Relaxed structures: Ag6Ge2O7

A uniaxial stress strained Ag6Ge2O7 along [001]. Positive strain is tensile. The atoms and the rest of the lattice relaxed, so that the only stress is the imposed one.

Ag6Ge2O7 (P21), relaxed in HSE06:
{"group": "P2_1", "cell": {"a": 5.494, "b": 9.982, "c": 16.499, "beta": 90.29}, "sites": [["Ag", "2a", 0.1506, 0.5074, 0.0767], ["Ag", "2a", 0.2394, 0.4537, 0.2925], ["Ag", "2a", 0.2569, 0.227, 0.448], ["Ag", "2a", 0.2617, 0.4725, 0.8022], ["Ag", "2a", 0.2645, 0.486, 0.5725], ["Ag", "2a", 0.2704, 0.6886, 0.9184], ["Ag", "2a", 0.2704, 0.9986, 0.328], ["Ag", "2a", 0.2724, 0.203, 0.1892], ["Ag", "2a", 0.2781, 0.2034, 0.6628], ["Ag", "2a", 0.2797, 0.6653, 0.4279], ["Ag", "2a", 0.2915, 0.2623, 0.9817], ["Ag", "2a", 0.346, 0.9805, 0.8289], ["Ge", "2a", 0.2555, 0.9556, 0.0631], ["Ge", "2a", 0.2604, 0.7422, 0.6958], ["Ge", "2a", 0.2614, 0.9414, 0.5376], ["Ge", "2a", 0.2741, 0.735, 0.2004], ["O", "2a", 0.0673, 0.6376, 0.2532], ["O", "2a", 0.1186, 0.8629, 0.1439], ["O", "2a", 0.1354, 0.8355, 0.6139], ["O", "2a", 0.1444, 0.1019, 0.5533], ["O", "2a", 0.146, 0.8926, 0.9716], ["O", "2a", 0.1523, 0.5779, 0.6847], ["O", "2a", 0.1536, 0.8083, 0.7863], ["O", "2a", 0.1565, 0.1222, 0.0745], ["O", "2a", 0.1655, 0.8775, 0.4448], ["O", "2a", 0.4178, 0.2486, 0.31], ["O", "2a", 0.4191, 0.4478, 0.453], ["O", "2a", 0.4263, 0.6382, 0.126], ["O", "2a", 0.4268, 0.4532, 0.9293], ["O", "2a", 0.4741, 0.8208, 0.2646]]}

Ag6Ge2O7 (P21), relaxed in PBEsol:
{"group": "P2_1", "cell": {"a": 5.404, "b": 10.066, "c": 15.748, "beta": 90.5}, "sites": [["Ag", "2a", 0.1804, 0.9831, 0.9294], ["Ag", "2a", 0.2512, 0.7916, 0.0883], ["Ag", "2a", 0.2717, 0.3032, 0.3508], ["Ag", "2a", 0.28, 0.4993, 0.6805], ["Ag", "2a", 0.2872, 0.8436, 0.5711], ["Ag", "2a", 0.2881, 0.0087, 0.4188], ["Ag", "2a", 0.2969, 0.0377, 0.7023], ["Ag", "2a", 0.297, 0.0078, 0.1938], ["Ag", "2a", 0.3069, 0.509, 0.1725], ["Ag", "2a", 0.3202, 0.2912, 0.8092], ["Ag", "2a", 0.3205, 0.242, 0.0046], ["Ag", "2a", 0.3271, 0.2929, 0.5514], ["Ge", "2a", 0.2061, 0.7482, 0.3046], ["Ge", "2a", 0.2192, 0.5723, 0.4754], ["Ge", "2a", 0.2381, 0.5487, 0.9303], ["Ge", "2a", 0.2927, 0.7668, 0.7917], ["O", "2a", 0.0714, 0.6752, 0.3961], ["O", "2a", 0.0826, 0.6717, 0.2138], ["O", "2a", 0.0884, 0.8657, 0.7323], ["O", "2a", 0.1019, 0.6064, 0.0237], ["O", "2a", 0.1117, 0.6377, 0.8411], ["O", "2a", 0.1121, 0.4085, 0.4555], ["O", "2a", 0.1145, 0.632, 0.573], ["O", "2a", 0.1244, 0.9195, 0.3073], ["O", "2a", 0.1513, 0.3792, 0.9173], ["O", "2a", 0.437, 0.0633, 0.0693], ["O", "2a", 0.4476, 0.8589, 0.8743], ["O", "2a", 0.4533, 0.0728, 0.5352], ["O", "2a", 0.4652, 0.2328, 0.6876], ["O", "2a", 0.4833, 0.1827, 0.2696]]}

Ag6Ge2O7 (P21), relaxed in r2SCAN:
{"group": "P2_1", "cell": {"a": 5.395, "b": 10.106, "c": 15.997, "beta": 90.43}, "sites": [["Ag", "2a", 0.1787, 0.5081, 0.0757], ["Ag", "2a", 0.2579, 0.2041, 0.652], ["Ag", "2a", 0.2712, 0.6985, 0.9154], ["Ag", "2a", 0.2789, 0.4584, 0.2945], ["Ag", "2a", 0.2794, 0.0006, 0.3219], ["Ag", "2a", 0.2799, 0.4884, 0.5768], ["Ag", "2a", 0.2802, 0.4871, 0.8043], ["Ag", "2a", 0.2975, 0.6591, 0.4266], ["Ag", "2a", 0.2982, 0.2054, 0.1878], ["Ag", "2a", 0.2983, 0.2581, 0.9858], ["Ag", "2a", 0.3024, 0.2154, 0.4488], ["Ag", "2a", 0.3081, 0.9922, 0.8264], ["Ge", "2a", 0.2232, 0.7482, 0.6955], ["Ge", "2a", 0.2292, 0.9319, 0.5296], ["Ge", "2a", 0.2445, 0.9526, 0.065], ["Ge", "2a", 0.2894, 0.7357, 0.2044], ["O", "2a", 0.083, 0.6361, 0.2589], ["O", "2a", 0.0907, 0.8306, 0.6082], ["O", "2a", 0.1066, 0.8187, 0.7862], ["O", "2a", 0.1118, 0.092, 0.5445], ["O", "2a", 0.1167, 0.8622, 0.1507], ["O", "2a", 0.1214, 0.89, 0.9721], ["O", "2a", 0.1287, 0.5815, 0.6881], ["O", "2a", 0.1345, 0.8675, 0.4337], ["O", "2a", 0.1433, 0.1174, 0.0765], ["O", "2a", 0.4308, 0.4479, 0.9318], ["O", "2a", 0.4455, 0.4368, 0.4575], ["O", "2a", 0.4473, 0.6446, 0.1258], ["O", "2a", 0.4498, 0.2584, 0.3105], ["O", "2a", 0.4986, 0.3198, 0.7311]]}

Ag6Ge2O7 (P21), relaxed in r2SCAN+D3(BJ):
{"group": "P2_1", "cell": {"a": 5.356, "b": 10.06, "c": 15.846, "beta": 90.93}, "sites": [["Ag", "2a", 0.185, 0.4973, 0.0809], ["Ag", "2a", 0.2504, 0.207, 0.6517], ["Ag", "2a", 0.2774, 0.4872, 0.8029], ["Ag", "2a", 0.2779, 0.4579, 0.294], ["Ag", "2a", 0.28, 0.4875, 0.5748], ["Ag", "2a", 0.2838, 0.6926, 0.9197], ["Ag", "2a", 0.2842, 0.0048, 0.3202], ["Ag", "2a", 0.2858, 0.2579, 0.9796], ["Ag", "2a", 0.2931, 0.2119, 0.1839], ["Ag", "2a", 0.303, 0.2167, 0.45], ["Ag", "2a", 0.3036, 0.661, 0.4251], ["Ag", "2a", 0.3097, 0.9917, 0.8262], ["Ge", "2a", 0.2236, 0.7471, 0.6953], ["Ge", "2a", 0.2262, 0.9327, 0.5295], ["Ge", "2a", 0.2436, 0.9537, 0.0627], ["Ge", "2a", 0.2864, 0.736, 0.2034], ["O", "2a", 0.0765, 0.6349, 0.2559], ["O", "2a", 0.086, 0.8317, 0.6083], ["O", "2a", 0.1037, 0.0925, 0.5432], ["O", "2a", 0.1098, 0.8166, 0.7872], ["O", "2a", 0.1124, 0.862, 0.1481], ["O", "2a", 0.1257, 0.5807, 0.6861], ["O", "2a", 0.1292, 0.8869, 0.9686], ["O", "2a", 0.1338, 0.1173, 0.0727], ["O", "2a", 0.1361, 0.8677, 0.432], ["O", "2a", 0.4293, 0.4533, 0.9319], ["O", "2a", 0.4474, 0.4387, 0.4545], ["O", "2a", 0.4478, 0.2558, 0.3107], ["O", "2a", 0.449, 0.6462, 0.1249], ["O", "2a", 0.4974, 0.8204, 0.2696]]}

Ag6Ge2O7 (P21), -2% uniaxial strain along [001], relaxed in HSE06:
{"group": "P2_1", "cell": {"a": 5.521, "b": 10.09, "c": 16.179, "beta": 90.52}, "sites": [["Ag", "2a", 0.1569, 0.5067, 0.0776], ["Ag", "2a", 0.2471, 0.4513, 0.2919], ["Ag", "2a", 0.2634, 0.4741, 0.8027], ["Ag", "2a", 0.2643, 0.4882, 0.5725], ["Ag", "2a", 0.2661, 0.6887, 0.9181], ["Ag", "2a", 0.2662, 0.2314, 0.452], ["Ag", "2a", 0.2695, 0.2037, 0.6602], ["Ag", "2a", 0.2756, 0.0019, 0.3267], ["Ag", "2a", 0.2795, 0.2018, 0.1883], ["Ag", "2a", 0.2817, 0.6654, 0.4237], ["Ag", "2a", 0.295, 0.2616, 0.9831], ["Ag", "2a", 0.3407, 0.9822, 0.8297], ["Ge", "2a", 0.2531, 0.7432, 0.6963], ["Ge", "2a", 0.2542, 0.9538, 0.0631], ["Ge", "2a", 0.2552, 0.94, 0.5356], ["Ge", "2a", 0.2822, 0.7353, 0.2023], ["O", "2a", 0.0809, 0.6382, 0.2573], ["O", "2a", 0.123, 0.8623, 0.1462], ["O", "2a", 0.128, 0.8349, 0.6126], ["O", "2a", 0.1338, 0.0979, 0.5508], ["O", "2a", 0.1388, 0.8913, 0.9707], ["O", "2a", 0.1452, 0.5804, 0.6856], ["O", "2a", 0.1474, 0.8106, 0.7879], ["O", "2a", 0.1552, 0.1188, 0.0741], ["O", "2a", 0.1625, 0.8758, 0.4409], ["O", "2a", 0.4267, 0.2491, 0.3096], ["O", "2a", 0.4273, 0.4478, 0.4528], ["O", "2a", 0.4293, 0.451, 0.931], ["O", "2a", 0.4304, 0.6393, 0.126], ["O", "2a", 0.4844, 0.8208, 0.2666]]}

Ag6Ge2O7 (P21), -2% uniaxial strain along [001], relaxed in PBEsol:
{"group": "P2_1", "cell": {"a": 5.435, "b": 10.182, "c": 15.432, "beta": 90.39}, "sites": [["Ag", "2a", 0.1844, 0.9838, 0.9289], ["Ag", "2a", 0.247, 0.7924, 0.0878], ["Ag", "2a", 0.2674, 0.3051, 0.3529], ["Ag", "2a", 0.2773, 0.4989, 0.6823], ["Ag", "2a", 0.2863, 0.8416, 0.5722], ["Ag", "2a", 0.2936, 0.0055, 0.4182], ["Ag", "2a", 0.299, 0.0078, 0.194], ["Ag", "2a", 0.3001, 0.5056, 0.1721], ["Ag", "2a", 0.3029, 0.038, 0.7027], ["Ag", "2a", 0.3221, 0.2429, 0.0039], ["Ag", "2a", 0.3226, 0.2922, 0.8094], ["Ag", "2a", 0.3315, 0.2919, 0.5499], ["Ge", "2a", 0.2013, 0.7459, 0.304], ["Ge", "2a", 0.2106, 0.5736, 0.4781], ["Ge", "2a", 0.2365, 0.5497, 0.93], ["Ge", "2a", 0.2986, 0.7668, 0.7904], ["O", "2a", 0.0641, 0.6752, 0.3972], ["O", "2a", 0.0777, 0.6695, 0.212], ["O", "2a", 0.095, 0.6079, 0.0239], ["O", "2a", 0.0966, 0.8661, 0.7305], ["O", "2a", 0.101, 0.6317, 0.5772], ["O", "2a", 0.1055, 0.4114, 0.4578], ["O", "2a", 0.1159, 0.6377, 0.8383], ["O", "2a", 0.1235, 0.9158, 0.3065], ["O", "2a", 0.1511, 0.3819, 0.9174], ["O", "2a", 0.4405, 0.065, 0.0679], ["O", "2a", 0.45, 0.858, 0.8751], ["O", "2a", 0.4643, 0.0767, 0.5328], ["O", "2a", 0.4721, 0.2297, 0.6886], ["O", "2a", 0.476, 0.1839, 0.271]]}

Ag6Ge2O7 (P21), -2% uniaxial strain along [001], relaxed in r2SCAN:
{"group": "P2_1", "cell": {"a": 5.425, "b": 10.222, "c": 15.678, "beta": 90.53}, "sites": [["Ag", "2a", 0.1851, 0.5078, 0.0763], ["Ag", "2a", 0.2511, 0.2046, 0.6484], ["Ag", "2a", 0.2653, 0.6995, 0.9152], ["Ag", "2a", 0.2778, 0.001, 0.3198], ["Ag", "2a", 0.2838, 0.4878, 0.8049], ["Ag", "2a", 0.2841, 0.4926, 0.5777], ["Ag", "2a", 0.2857, 0.4572, 0.2935], ["Ag", "2a", 0.2982, 0.6589, 0.4247], ["Ag", "2a", 0.3001, 0.9954, 0.8267], ["Ag", "2a", 0.3018, 0.2567, 0.9877], ["Ag", "2a", 0.3028, 0.2041, 0.1874], ["Ag", "2a", 0.3087, 0.2173, 0.4507], ["Ge", "2a", 0.2166, 0.7506, 0.696], ["Ge", "2a", 0.2212, 0.9305, 0.5267], ["Ge", "2a", 0.2413, 0.9505, 0.0655], ["Ge", "2a", 0.2964, 0.7359, 0.2066], ["O", "2a", 0.0831, 0.8306, 0.6068], ["O", "2a", 0.0941, 0.6365, 0.2628], ["O", "2a", 0.0989, 0.822, 0.7877], ["O", "2a", 0.1035, 0.0888, 0.5411], ["O", "2a", 0.1106, 0.8881, 0.9724], ["O", "2a", 0.1202, 0.8617, 0.1542], ["O", "2a", 0.1245, 0.8657, 0.4294], ["O", "2a", 0.1252, 0.5852, 0.6894], ["O", "2a", 0.142, 0.1139, 0.0767], ["O", "2a", 0.4359, 0.4442, 0.9334], ["O", "2a", 0.4504, 0.6455, 0.126], ["O", "2a", 0.4556, 0.4344, 0.4596], ["O", "2a", 0.4582, 0.2612, 0.3097], ["O", "2a", 0.4894, 0.3195, 0.729]]}

Ag6Ge2O7 (P21), -1% uniaxial strain along [001], relaxed in HSE06:
{"group": "P2_1", "cell": {"a": 5.508, "b": 10.034, "c": 16.344, "beta": 90.38}, "sites": [["Ag", "2a", 0.1529, 0.5066, 0.0774], ["Ag", "2a", 0.2428, 0.4529, 0.2923], ["Ag", "2a", 0.26, 0.2285, 0.4491], ["Ag", "2a", 0.2618, 0.4729, 0.8023], ["Ag", "2a", 0.2644, 0.4872, 0.5725], ["Ag", "2a", 0.2693, 0.688, 0.9184], ["Ag", "2a", 0.2724, 0.0002, 0.3273], ["Ag", "2a", 0.2744, 0.2028, 0.1887], ["Ag", "2a", 0.2752, 0.2032, 0.6618], ["Ag", "2a", 0.2795, 0.6652, 0.4259], ["Ag", "2a", 0.2927, 0.2624, 0.9824], ["Ag", "2a", 0.3445, 0.981, 0.8295], ["Ge", "2a", 0.2549, 0.9548, 0.0629], ["Ge", "2a", 0.2575, 0.7429, 0.6961], ["Ge", "2a", 0.2589, 0.9409, 0.5366], ["Ge", "2a", 0.2777, 0.7352, 0.2011], ["O", "2a", 0.0733, 0.6382, 0.255], ["O", "2a", 0.1205, 0.8626, 0.1447], ["O", "2a", 0.1324, 0.8355, 0.6134], ["O", "2a", 0.1405, 0.1002, 0.5523], ["O", "2a", 0.1433, 0.8916, 0.9709], ["O", "2a", 0.1494, 0.5794, 0.6851], ["O", "2a", 0.1512, 0.8093, 0.7873], ["O", "2a", 0.1553, 0.1205, 0.0741], ["O", "2a", 0.1639, 0.877, 0.443], ["O", "2a", 0.4215, 0.2491, 0.3096], ["O", "2a", 0.4226, 0.4475, 0.453], ["O", "2a", 0.4276, 0.6386, 0.126], ["O", "2a", 0.4281, 0.4524, 0.9301], ["O", "2a", 0.4787, 0.8209, 0.2653]]}

Ag6Ge2O7 (P21), -1% uniaxial strain along [001], relaxed in PBEsol:
{"group": "P2_1", "cell": {"a": 5.42, "b": 10.125, "c": 15.59, "beta": 90.42}, "sites": [["Ag", "2a", 0.1826, 0.9833, 0.9292], ["Ag", "2a", 0.2489, 0.7919, 0.0882], ["Ag", "2a", 0.2691, 0.3041, 0.3519], ["Ag", "2a", 0.2787, 0.499, 0.6813], ["Ag", "2a", 0.2869, 0.8425, 0.5719], ["Ag", "2a", 0.291, 0.0069, 0.4186], ["Ag", "2a", 0.298, 0.0079, 0.1939], ["Ag", "2a", 0.3, 0.0381, 0.7026], ["Ag", "2a", 0.3032, 0.5072, 0.1723], ["Ag", "2a", 0.3214, 0.2919, 0.8093], ["Ag", "2a", 0.3214, 0.2425, 0.0042], ["Ag", "2a", 0.3294, 0.2922, 0.5503], ["Ge", "2a", 0.2038, 0.7471, 0.3044], ["Ge", "2a", 0.2147, 0.573, 0.4767], ["Ge", "2a", 0.2373, 0.5493, 0.9302], ["Ge", "2a", 0.296, 0.7668, 0.791], ["O", "2a", 0.0678, 0.6754, 0.3967], ["O", "2a", 0.0802, 0.6706, 0.213], ["O", "2a", 0.0929, 0.8659, 0.7314], ["O", "2a", 0.0982, 0.6072, 0.0238], ["O", "2a", 0.1075, 0.6317, 0.5751], ["O", "2a", 0.1083, 0.4102, 0.4566], ["O", "2a", 0.1139, 0.6377, 0.8397], ["O", "2a", 0.1241, 0.9177, 0.3069], ["O", "2a", 0.1513, 0.3806, 0.9174], ["O", "2a", 0.4388, 0.0642, 0.0686], ["O", "2a", 0.449, 0.8584, 0.8747], ["O", "2a", 0.459, 0.0747, 0.534], ["O", "2a", 0.4686, 0.2314, 0.6881], ["O", "2a", 0.4794, 0.1832, 0.2703]]}

Ag6Ge2O7 (P21), -1% uniaxial strain along [001], relaxed in r2SCAN:
{"group": "P2_1", "cell": {"a": 5.41, "b": 10.163, "c": 15.838, "beta": 90.5}, "sites": [["Ag", "2a", 0.182, 0.508, 0.0761], ["Ag", "2a", 0.2538, 0.2047, 0.65], ["Ag", "2a", 0.2683, 0.699, 0.9152], ["Ag", "2a", 0.2788, 0.0009, 0.321], ["Ag", "2a", 0.2819, 0.4906, 0.5772], ["Ag", "2a", 0.282, 0.4874, 0.8047], ["Ag", "2a", 0.2821, 0.4576, 0.2938], ["Ag", "2a", 0.2983, 0.6587, 0.4254], ["Ag", "2a", 0.3002, 0.2574, 0.9868], ["Ag", "2a", 0.3004, 0.2046, 0.1876], ["Ag", "2a", 0.3041, 0.9938, 0.8266], ["Ag", "2a", 0.3055, 0.2167, 0.45], ["Ge", "2a", 0.22, 0.7493, 0.6958], ["Ge", "2a", 0.2252, 0.9312, 0.5282], ["Ge", "2a", 0.2429, 0.9514, 0.0652], ["Ge", "2a", 0.2931, 0.7359, 0.2056], ["O", "2a", 0.087, 0.8305, 0.6075], ["O", "2a", 0.0888, 0.6365, 0.261], ["O", "2a", 0.1028, 0.8203, 0.7869], ["O", "2a", 0.107, 0.0903, 0.5427], ["O", "2a", 0.1159, 0.889, 0.9722], ["O", "2a", 0.1186, 0.862, 0.1525], ["O", "2a", 0.1269, 0.5833, 0.6887], ["O", "2a", 0.1299, 0.8664, 0.4315], ["O", "2a", 0.1426, 0.1156, 0.0765], ["O", "2a", 0.4333, 0.4461, 0.9326], ["O", "2a", 0.4489, 0.6451, 0.126], ["O", "2a", 0.4506, 0.4359, 0.4584], ["O", "2a", 0.4539, 0.2596, 0.3101], ["O", "2a", 0.4938, 0.3198, 0.7299]]}

Ag6Ge2O7 (P21), +1% uniaxial strain along [001], relaxed in HSE06:
{"group": "P2_1", "cell": {"a": 5.48, "b": 9.927, "c": 16.673, "beta": 90.14}, "sites": [["Ag", "2a", 0.1472, 0.508, 0.0762], ["Ag", "2a", 0.2357, 0.4549, 0.2929], ["Ag", "2a", 0.2494, 0.2247, 0.4459], ["Ag", "2a", 0.2612, 0.4724, 0.8021], ["Ag", "2a", 0.2644, 0.4856, 0.5727], ["Ag", "2a", 0.2673, 0.9965, 0.3286], ["Ag", "2a", 0.269, 0.2034, 0.1896], ["Ag", "2a", 0.2718, 0.6887, 0.9191], ["Ag", "2a", 0.2757, 0.6646, 0.429], ["Ag", "2a", 0.2845, 0.203, 0.6635], ["Ag", "2a", 0.2898, 0.2628, 0.9815], ["Ag", "2a", 0.3485, 0.9798, 0.8284], ["Ge", "2a", 0.2558, 0.9562, 0.0633], ["Ge", "2a", 0.2642, 0.7421, 0.6956], ["Ge", "2a", 0.2655, 0.9418, 0.5382], ["Ge", "2a", 0.2705, 0.7349, 0.1997], ["O", "2a", 0.0616, 0.6379, 0.252], ["O", "2a", 0.1164, 0.8632, 0.143], ["O", "2a", 0.14, 0.8354, 0.6142], ["O", "2a", 0.1487, 0.8932, 0.9724], ["O", "2a", 0.1513, 0.1038, 0.5543], ["O", "2a", 0.1555, 0.8081, 0.7852], ["O", "2a", 0.156, 0.5768, 0.6846], ["O", "2a", 0.1574, 0.1239, 0.0749], ["O", "2a", 0.167, 0.8783, 0.4465], ["O", "2a", 0.4133, 0.2487, 0.3098], ["O", "2a", 0.414, 0.4469, 0.4536], ["O", "2a", 0.4235, 0.6372, 0.1263], ["O", "2a", 0.4261, 0.4536, 0.9285], ["O", "2a", 0.4702, 0.821, 0.2635]]}

Ag6Ge2O7 (P21), +1% uniaxial strain along [001], relaxed in PBEsol:
{"group": "P2_1", "cell": {"a": 5.387, "b": 10.009, "c": 15.905, "beta": 90.58}, "sites": [["Ag", "2a", 0.1787, 0.9828, 0.9295], ["Ag", "2a", 0.2538, 0.7909, 0.0886], ["Ag", "2a", 0.2752, 0.3031, 0.3495], ["Ag", "2a", 0.2808, 0.4999, 0.6797], ["Ag", "2a", 0.2854, 0.0108, 0.4189], ["Ag", "2a", 0.287, 0.8447, 0.5698], ["Ag", "2a", 0.2939, 0.037, 0.7019], ["Ag", "2a", 0.2964, 0.0076, 0.1938], ["Ag", "2a", 0.3091, 0.5099, 0.1731], ["Ag", "2a", 0.3185, 0.2907, 0.8089], ["Ag", "2a", 0.3194, 0.2414, 0.0051], ["Ag", "2a", 0.3242, 0.2939, 0.5528], ["Ge", "2a", 0.2086, 0.7492, 0.3049], ["Ge", "2a", 0.224, 0.5718, 0.4741], ["Ge", "2a", 0.2385, 0.5479, 0.9305], ["Ge", "2a", 0.2889, 0.7668, 0.7925], ["O", "2a", 0.0751, 0.6752, 0.3956], ["O", "2a", 0.0827, 0.8656, 0.7337], ["O", "2a", 0.0846, 0.6727, 0.2148], ["O", "2a", 0.1054, 0.6056, 0.0236], ["O", "2a", 0.1089, 0.6375, 0.8426], ["O", "2a", 0.1166, 0.407, 0.4545], ["O", "2a", 0.1214, 0.6324, 0.571], ["O", "2a", 0.1251, 0.9213, 0.3076], ["O", "2a", 0.1509, 0.3776, 0.9173], ["O", "2a", 0.4355, 0.0622, 0.0699], ["O", "2a", 0.4465, 0.8593, 0.8739], ["O", "2a", 0.4472, 0.0713, 0.5362], ["O", "2a", 0.4615, 0.234, 0.6872], ["O", "2a", 0.488, 0.1822, 0.2688]]}

Ag6Ge2O7 (P21), +1% uniaxial strain along [001], relaxed in r2SCAN:
{"group": "P2_1", "cell": {"a": 5.38, "b": 10.05, "c": 16.158, "beta": 90.29}, "sites": [["Ag", "2a", 0.1759, 0.5084, 0.0751], ["Ag", "2a", 0.2626, 0.2032, 0.6539], ["Ag", "2a", 0.2739, 0.6987, 0.9155], ["Ag", "2a", 0.2757, 0.4595, 0.2952], ["Ag", "2a", 0.2781, 0.4862, 0.5766], ["Ag", "2a", 0.2794, 0.9998, 0.3227], ["Ag", "2a", 0.2796, 0.4871, 0.8042], ["Ag", "2a", 0.2962, 0.2061, 0.1883], ["Ag", "2a", 0.2965, 0.6592, 0.428], ["Ag", "2a", 0.2967, 0.2585, 0.9849], ["Ag", "2a", 0.2989, 0.214, 0.4476], ["Ag", "2a", 0.3116, 0.9909, 0.8261], ["Ge", "2a", 0.2264, 0.7472, 0.6953], ["Ge", "2a", 0.2333, 0.9326, 0.531], ["Ge", "2a", 0.2456, 0.9537, 0.0649], ["Ge", "2a", 0.2855, 0.7355, 0.2032], ["O", "2a", 0.0768, 0.6357, 0.2567], ["O", "2a", 0.0945, 0.8305, 0.6088], ["O", "2a", 0.1096, 0.8176, 0.7854], ["O", "2a", 0.1145, 0.8624, 0.1492], ["O", "2a", 0.117, 0.0938, 0.5462], ["O", "2a", 0.1263, 0.8912, 0.9724], ["O", "2a", 0.1308, 0.5798, 0.6877], ["O", "2a", 0.1389, 0.8685, 0.4358], ["O", "2a", 0.1438, 0.1194, 0.0768], ["O", "2a", 0.4288, 0.4497, 0.931], ["O", "2a", 0.4403, 0.4374, 0.4569], ["O", "2a", 0.4457, 0.2574, 0.3109], ["O", "2a", 0.4458, 0.644, 0.1256], ["O", "2a", 0.4966, 0.8196, 0.2676]]}

Ag6Ge2O7 (P21), +2% uniaxial strain along [001], relaxed in HSE06:
{"group": "P2_1", "cell": {"a": 5.474, "b": 9.87, "c": 16.838, "beta": 90.01}, "sites": [["Ag", "2a", 0.1429, 0.5085, 0.0761], ["Ag", "2a", 0.2311, 0.4553, 0.293], ["Ag", "2a", 0.2418, 0.2239, 0.4451], ["Ag", "2a", 0.2602, 0.4716, 0.8019], ["Ag", "2a", 0.2639, 0.4856, 0.5727], ["Ag", "2a", 0.2653, 0.9956, 0.3297], ["Ag", "2a", 0.2654, 0.2043, 0.1898], ["Ag", "2a", 0.2711, 0.6641, 0.4296], ["Ag", "2a", 0.2732, 0.688, 0.9198], ["Ag", "2a", 0.2888, 0.264, 0.9818], ["Ag", "2a", 0.2909, 0.2035, 0.664], ["Ag", "2a", 0.3523, 0.9783, 0.8279], ["Ge", "2a", 0.2561, 0.9567, 0.0637], ["Ge", "2a", 0.2668, 0.7348, 0.1993], ["Ge", "2a", 0.2684, 0.7416, 0.6954], ["Ge", "2a", 0.2695, 0.9423, 0.5389], ["O", "2a", 0.0561, 0.6383, 0.2513], ["O", "2a", 0.1145, 0.8635, 0.1424], ["O", "2a", 0.1449, 0.8355, 0.6146], ["O", "2a", 0.1514, 0.8935, 0.9732], ["O", "2a", 0.1578, 0.1055, 0.5557], ["O", "2a", 0.1581, 0.1254, 0.0752], ["O", "2a", 0.1585, 0.8071, 0.7843], ["O", "2a", 0.1597, 0.5754, 0.6843], ["O", "2a", 0.1682, 0.8794, 0.4483], ["O", "2a", 0.4087, 0.2483, 0.3097], ["O", "2a", 0.4095, 0.4464, 0.4542], ["O", "2a", 0.4199, 0.636, 0.1268], ["O", "2a", 0.4256, 0.4539, 0.9276], ["O", "2a", 0.4661, 0.8215, 0.2625]]}

Ag6Ge2O7 (P21), +2% uniaxial strain along [001], relaxed in PBEsol:
{"group": "P2_1", "cell": {"a": 5.37, "b": 9.951, "c": 16.062, "beta": 90.78}, "sites": [["Ag", "2a", 0.1763, 0.9824, 0.9299], ["Ag", "2a", 0.2563, 0.7903, 0.0886], ["Ag", "2a", 0.2799, 0.3042, 0.3474], ["Ag", "2a", 0.2819, 0.0137, 0.4185], ["Ag", "2a", 0.2821, 0.5005, 0.6791], ["Ag", "2a", 0.2868, 0.8455, 0.5679], ["Ag", "2a", 0.2915, 0.0359, 0.7012], ["Ag", "2a", 0.296, 0.0073, 0.1937], ["Ag", "2a", 0.3118, 0.511, 0.1736], ["Ag", "2a", 0.317, 0.2893, 0.8087], ["Ag", "2a", 0.3185, 0.2407, 0.0056], ["Ag", "2a", 0.3199, 0.295, 0.5543], ["Ge", "2a", 0.211, 0.7503, 0.3051], ["Ge", "2a", 0.2294, 0.5711, 0.4726], ["Ge", "2a", 0.2391, 0.5468, 0.9305], ["Ge", "2a", 0.2847, 0.7669, 0.7936], ["O", "2a", 0.0767, 0.866, 0.7354], ["O", "2a", 0.0792, 0.6752, 0.395], ["O", "2a", 0.0867, 0.6736, 0.2156], ["O", "2a", 0.106, 0.6374, 0.844], ["O", "2a", 0.1095, 0.6044, 0.0234], ["O", "2a", 0.1225, 0.4053, 0.453], ["O", "2a", 0.1253, 0.9232, 0.3076], ["O", "2a", 0.1291, 0.6328, 0.5687], ["O", "2a", 0.1507, 0.3757, 0.917], ["O", "2a", 0.434, 0.061, 0.0707], ["O", "2a", 0.4405, 0.0696, 0.5369], ["O", "2a", 0.4451, 0.8599, 0.8739], ["O", "2a", 0.4581, 0.2352, 0.6866], ["O", "2a", 0.4929, 0.1822, 0.2677]]}

Ag6Ge2O7 (P21), +2% uniaxial strain along [001], relaxed in r2SCAN:
{"group": "P2_1", "cell": {"a": 5.366, "b": 9.995, "c": 16.317, "beta": 90.13}, "sites": [["Ag", "2a", 0.1728, 0.5089, 0.0743], ["Ag", "2a", 0.2677, 0.2021, 0.6558], ["Ag", "2a", 0.2731, 0.4607, 0.2962], ["Ag", "2a", 0.2762, 0.6989, 0.9156], ["Ag", "2a", 0.2766, 0.484, 0.5765], ["Ag", "2a", 0.279, 0.4872, 0.804], ["Ag", "2a", 0.2796, 0.9989, 0.3235], ["Ag", "2a", 0.2946, 0.2073, 0.1887], ["Ag", "2a", 0.2952, 0.2125, 0.4464], ["Ag", "2a", 0.2953, 0.2588, 0.984], ["Ag", "2a", 0.2954, 0.6594, 0.4297], ["Ag", "2a", 0.315, 0.9894, 0.8259], ["Ge", "2a", 0.2291, 0.7463, 0.695], ["Ge", "2a", 0.2371, 0.9333, 0.5323], ["Ge", "2a", 0.2467, 0.9549, 0.065], ["Ge", "2a", 0.2818, 0.7351, 0.202], ["O", "2a", 0.0709, 0.635, 0.2547], ["O", "2a", 0.0977, 0.8304, 0.6094], ["O", "2a", 0.1121, 0.8165, 0.7846], ["O", "2a", 0.1124, 0.8625, 0.1479], ["O", "2a", 0.1224, 0.0956, 0.548], ["O", "2a", 0.1309, 0.8925, 0.9727], ["O", "2a", 0.1328, 0.5781, 0.6874], ["O", "2a", 0.1426, 0.8696, 0.4378], ["O", "2a", 0.1447, 0.1213, 0.0772], ["O", "2a", 0.4269, 0.4511, 0.93], ["O", "2a", 0.4355, 0.4378, 0.4564], ["O", "2a", 0.4421, 0.2566, 0.3113], ["O", "2a", 0.4442, 0.6433, 0.1254], ["O", "2a", 0.492, 0.8193, 0.2664]]}
